Relaxed structures: MgSiAs2

In MgSiAs2, one Mg atom in 10 was replaced by Fe or Pb. All runs used one cell of 40 atoms, in which the atoms and the lattice relaxed.

MgSiAs2 (I-42d), relaxed in vdW-DF3-opt1 (Quantum ESPRESSO):
{"group": "I-42d", "cell": {"a": 5.93, "c": 10.724}, "sites": [["As", "8d", 0.2161, 0.25, 0.625], ["Mg", "4a", 0, 0, 0], ["Si", "4b", 0, 0, 0.5]]}

Fe substituting for Mg in MgSiAs2 (I-42d), 1 in 10, spin-polarized, relaxed in HSE06 (our DFT code):
{"group": "I-4", "cell": {"a": 13.19, "c": 10.703}, "sites": [["As", "8g", 0.0347, 0.1423, 0.1258], ["As", "8g", 0.0408, 0.6604, 0.3697], ["As", "8g", 0.057, 0.6357, 0.8746], ["As", "8g", 0.0659, 0.1577, 0.6232], ["As", "8g", 0.236, 0.7433, 0.124], ["Fe", "2c", 0, 0.5, 0.25], ["Mg", "2b", 0, 0, 0.5], ["Mg", "8g", 0.0992, 0.8005, 0.7491], ["Mg", "8g", 0.0992, 0.301, 0.0027], ["Si", "2a", 0, 0, 0], ["Si", "2d", 0, 0.5, 0.75], ["Si", "8g", 0.1002, 0.3014, 0.4988], ["Si", "8g", 0.1006, 0.7992, 0.2499]]}

Fe substituting for Mg in MgSiAs2 (I-42d), 1 in 10, spin-polarized, relaxed in PBEsol (our DFT code):
{"group": "I-4", "cell": {"a": 13.145, "c": 10.668}, "sites": [["As", "8g", 0.035, 0.1423, 0.1266], ["As", "8g", 0.0386, 0.6548, 0.3651], ["As", "8g", 0.0562, 0.637, 0.8735], ["As", "8g", 0.0673, 0.1574, 0.6215], ["As", "8g", 0.2367, 0.7439, 0.123], ["Fe", "2c", 0, 0.5, 0.25], ["Mg", "2b", 0, 0, 0.5], ["Mg", "8g", 0.0981, 0.8013, 0.7472], ["Mg", "8g", 0.0985, 0.3019, 0.0051], ["Si", "2a", 0, 0, 0], ["Si", "2d", 0, 0.5, 0.75], ["Si", "8g", 0.1005, 0.3029, 0.4985], ["Si", "8g", 0.1006, 0.7975, 0.2501]]}

Fe substituting for Mg in MgSiAs2 (I-42d), 1 in 10, spin-polarized, relaxed in r2SCAN (our DFT code):
{"group": "I-4", "cell": {"a": 13.162, "c": 10.713}, "sites": [["As", "8g", 0.0351, 0.6423, 0.3761], ["As", "8g", 0.0402, 0.1583, 0.6177], ["As", "8g", 0.0566, 0.1362, 0.1244], ["As", "8g", 0.066, 0.6576, 0.8726], ["As", "8g", 0.2365, 0.2438, 0.3735], ["Fe", "2b", 0, 0, 0.5], ["Mg", "2d", 0, 0.5, 0.75], ["Mg", "8g", 0.0988, 0.8014, 0.2537], ["Mg", "8g", 0.0989, 0.3006, 0.9986], ["Si", "2a", 0, 0, 0], ["Si", "2c", 0, 0.5, 0.25], ["Si", "8g", 0.1003, 0.8019, 0.7484], ["Si", "8g", 0.1007, 0.2989, 0.4998]]}

Fe substituting for Mg in MgSiAs2 (I-42d), 1 in 10, spin-polarized, relaxed in r2SCAN+rVV10 (our DFT code):
{"group": "I-4", "cell": {"a": 13.14, "c": 10.657}, "sites": [["As", "8g", 0.0351, 0.1424, 0.1261], ["As", "8g", 0.0402, 0.6581, 0.3675], ["As", "8g", 0.0565, 0.6363, 0.8744], ["As", "8g", 0.0659, 0.1576, 0.6225], ["As", "8g", 0.2366, 0.7438, 0.1235], ["Fe", "2c", 0, 0.5, 0.25], ["Mg", "2b", 0, 0, 0.5], ["Mg", "8g", 0.0988, 0.3014, 0.0039], ["Mg", "8g", 0.0989, 0.8006, 0.7486], ["Si", "2a", 0, 0, 0], ["Si", "2d", 0, 0.5, 0.75], ["Si", "8g", 0.1003, 0.302, 0.4984], ["Si", "8g", 0.1007, 0.7989, 0.2499]]}

Fe substituting for Mg in MgSiAs2 (I-42d), 1 in 10, spin-polarized, relaxed in HISS (our DFT code):
{"group": "I-4", "cell": {"a": 13.145, "c": 10.65}, "sites": [["As", "8g", 0.0343, 0.1421, 0.1256], ["As", "8g", 0.0409, 0.6616, 0.3706], ["As", "8g", 0.0573, 0.6351, 0.8746], ["As", "8g", 0.0662, 0.1579, 0.6234], ["As", "8g", 0.2353, 0.7429, 0.1242], ["Fe", "2c", 0, 0.5, 0.25], ["Mg", "2b", 0, 0, 0.5], ["Mg", "8g", 0.0993, 0.3008, 0.0021], ["Mg", "8g", 0.0993, 0.8004, 0.7493], ["Si", "2a", 0, 0, 0], ["Si", "2d", 0, 0.5, 0.75], ["Si", "8g", 0.1002, 0.3012, 0.4989], ["Si", "8g", 0.1005, 0.7993, 0.25]]}

Pb substituting for Mg in MgSiAs2 (I-42d), 1 in 10, relaxed in HSE06 (our DFT code):
{"group": "I-4", "cell": {"a": 13.398, "c": 10.604}, "sites": [["As", "8g", 0.0373, 0.1417, 0.1245], ["As", "8g", 0.0486, 0.6783, 0.3904], ["As", "8g", 0.0583, 0.6337, 0.8753], ["As", "8g", 0.062, 0.1581, 0.6286], ["As", "8g", 0.2313, 0.7417, 0.1266], ["Mg", "2b", 0, 0, 0.5], ["Mg", "8g", 0.1, 0.2964, 0.9942], ["Mg", "8g", 0.1028, 0.7971, 0.7491], ["Pb", "2c", 0, 0.5, 0.25], ["Si", "2a", 0, 0, 0], ["Si", "2d", 0, 0.5, 0.75], ["Si", "8g", 0.0978, 0.8039, 0.25], ["Si", "8g", 0.1002, 0.298, 0.5028]]}

Pb substituting for Mg in MgSiAs2 (I-42d), 1 in 10, relaxed in PBEsol (our DFT code):
{"group": "I-4", "cell": {"a": 13.436, "c": 10.471}, "sites": [["As", "8g", 0.038, 0.1415, 0.125], ["As", "8g", 0.0489, 0.6773, 0.3915], ["As", "8g", 0.0581, 0.6342, 0.8745], ["As", "8g", 0.0621, 0.1582, 0.6282], ["As", "8g", 0.2309, 0.7419, 0.1265], ["Mg", "2b", 0, 0, 0.5], ["Mg", "8g", 0.0995, 0.2957, 0.9934], ["Mg", "8g", 0.103, 0.7969, 0.7476], ["Pb", "2c", 0, 0.5, 0.25], ["Si", "2a", 0, 0, 0], ["Si", "2d", 0, 0.5, 0.75], ["Si", "8g", 0.0973, 0.8036, 0.2504], ["Si", "8g", 0.1005, 0.2985, 0.5029]]}

Pb substituting for Mg in MgSiAs2 (I-42d), 1 in 10, relaxed in r2SCAN (our DFT code):
{"group": "I-4", "cell": {"a": 13.39, "c": 10.606}, "sites": [["As", "8g", 0.0375, 0.6419, 0.3744], ["As", "8g", 0.0488, 0.1783, 0.6404], ["As", "8g", 0.0581, 0.1339, 0.1255], ["As", "8g", 0.0616, 0.658, 0.8787], ["As", "8g", 0.2317, 0.2418, 0.3766], ["Mg", "2d", 0, 0.5, 0.75], ["Mg", "8g", 0.1, 0.7965, 0.2443], ["Mg", "8g", 0.1029, 0.2971, 0.9996], ["Pb", "2b", 0, 0, 0.5], ["Si", "2a", 0, 0, 0], ["Si", "2c", 0, 0.5, 0.25], ["Si", "8g", 0.0979, 0.304, 0.4999], ["Si", "8g", 0.1001, 0.7979, 0.7527]]}

Pb substituting for Mg in MgSiAs2 (I-42d), 1 in 10, relaxed in vdW-DF3-opt1 (Quantum ESPRESSO):
{"group": "I-4", "cell": {"a": 13.425, "c": 10.623}, "sites": [["As", "8g", 0.0391, 0.6421, 0.3749], ["As", "8g", 0.0495, 0.1769, 0.641], ["As", "8g", 0.0575, 0.1351, 0.1251], ["As", "8g", 0.0606, 0.6576, 0.8782], ["As", "8g", 0.2323, 0.2426, 0.3766], ["Mg", "2d", 0, 0.5, 0.75], ["Mg", "8g", 0.0996, 0.796, 0.2442], ["Mg", "8g", 0.103, 0.2967, 0.9986], ["Pb", "2b", 0, 0, 0.5], ["Si", "2a", 0, 0, 0], ["Si", "2c", 0, 0.5, 0.25], ["Si", "8g", 0.0974, 0.3041, 0.5002], ["Si", "8g", 0.1005, 0.7982, 0.7528]]}

Pb substituting for Mg in MgSiAs2 (I-42d), 1 in 10, relaxed in r2SCAN+rVV10 (our DFT code):
{"group": "I-4", "cell": {"a": 13.378, "c": 10.53}, "sites": [["As", "8g", 0.0377, 0.1419, 0.1245], ["As", "8g", 0.049, 0.6782, 0.3908], ["As", "8g", 0.058, 0.634, 0.8754], ["As", "8g", 0.0616, 0.158, 0.6286], ["As", "8g", 0.2316, 0.7419, 0.1266], ["Mg", "2b", 0, 0, 0.5], ["Mg", "8g", 0.0999, 0.2964, 0.9943], ["Mg", "8g", 0.1029, 0.7971, 0.7493], ["Pb", "2c", 0, 0.5, 0.25], ["Si", "2a", 0, 0, 0], ["Si", "2d", 0, 0.5, 0.75], ["Si", "8g", 0.0978, 0.8039, 0.25], ["Si", "8g", 0.1002, 0.298, 0.5027]]}

Pb substituting for Mg in MgSiAs2 (I-42d), 1 in 10, relaxed in HISS (our DFT code):
{"group": "I-4", "cell": {"a": 13.346, "c": 10.555}, "sites": [["As", "8g", 0.0365, 0.1415, 0.1244], ["As", "8g", 0.0481, 0.6787, 0.3898], ["As", "8g", 0.0585, 0.6332, 0.8754], ["As", "8g", 0.0625, 0.1584, 0.6285], ["As", "8g", 0.2311, 0.7415, 0.1265], ["Mg", "2b", 0, 0, 0.5], ["Mg", "8g", 0.1001, 0.2968, 0.9948], ["Mg", "8g", 0.1028, 0.7973, 0.7494], ["Pb", "2c", 0, 0.5, 0.25], ["Si", "2a", 0, 0, 0], ["Si", "2d", 0, 0.5, 0.75], ["Si", "8g", 0.0981, 0.8039, 0.2499], ["Si", "8g", 0.1002, 0.298, 0.5026]]}
